CaPtMnSi2 (I-4m2)

CaPtMnSi2 was modelled from CaIrCoSi2 (I-4m2) by replacing Co by Mn, then replacing Ir by Pt.

How was it computed?
r2SCAN: meta-GGA DFT (our DFT code), gave the structure
HSE06: hybrid DFT (our DFT code), relaxed for itself
PBEsol: plane-wave DFT (our DFT code), relaxed for itself
PBEsol+SOC: plane-wave DFT (VASP), at the r2SCAN geometry

Computing times, on virtual CPUs of a shared AMD EPYC server
Method | k-points | One run
r2SCAN (our DFT code) | 10×10×10 | 2 min on 1 CPU
PBEsol (our DFT code) | 10×10×10 | 69 s on 1 CPU
PBEsol+SOC (VASP) | 10×10×10 | not given
r2SCAN+rVV10 (our DFT code) | 10×10×10 | 82 s on 1 CPU
HSE06 (our DFT code) | 8×8×8 | 60 s on 8 CPUs
PBEsol+DMFT (w2dynamics) | 12×12×12 | not given
One run is the wall time to compute the 5-atom cell from scratch, at fixed geometry with those k-points, plus any analysis of its bands, orbitals and charges, which differs between methods. DMFT's k-points and times are for primitive cells, which can have fewer atoms, and one run covers its bands and all the iterations of its loop.

r2SCAN tends to overstate a metal's moments. The formation energy's elemental references include antiferromagnetic fcc Mn. HSE06 tends to make a metal's bands too wide and its moments too large, so a GGA is often nearer to measurement. The density of states is a broadened average over interpolated bands, and can be 20% or more from the value at the Fermi level itself. Bulk CaPtMnSi2 was computed with parallel spins. At its relaxed geometry under PBEsol, the lower of two antiparallel starts ends about 20 meV per magnetic atom higher, and no other order was tried. That test may not hold for r2SCAN, which finds much larger moments.

Where are the atoms?
The crystal is tetragonal (I-4m2). Its primitive cell in POSCAR format:
CaPtMnSi2
1.0
0 -4.1039 0
-4.1039 0 0
2.0519 -2.0519 -5.1183
Si Ca Mn Pt
2 1 1 1
Direct
0.3822 0.6178 0.2356
0.6178 0.3822 0.7644
0 0 0
0.25 0.25 0.5
0.75 0.75 0.5

What is known of its stability?
At 0 K, r2SCAN finds no imaginary vibration at the zone centre.

What does the calculation predict?
Property | r2SCAN | HSE06 | PBEsol | PBEsol+SOC
Formation energy (eV/atom) | −0.786 | −0.727 | −0.725 | n/a
Spin moment per atom (μB) | 0.69 | 0.76 | 0.26 | 0.53
Volume per atom (Å³) | 17.24 | 17.59 | 16.15 | n/a
Bulk modulus (GPa) | n/a | 103 | 128 | n/a
Density of states at E_F (states/eV per atom) | 0.40 | 0.33 | 0.73 | 0.74
Shear modulus (GPa) | n/a | 57 | 67 | n/a

It has no band gap in r2SCAN. It has none in HSE06 either. Dynamical mean-field theory (PBEsol+DMFT in w2dynamics; U = 6 eV and J = 0.76 eV on Mn d) describes the paramagnet at 600 K. Such results depend on U and J. The paramagnet is a bad metal, in which d electrons of Mn scatter too strongly to form quasiparticles, so it has no mass enhancement. It has unscreened d moments of up to 2.6 μB.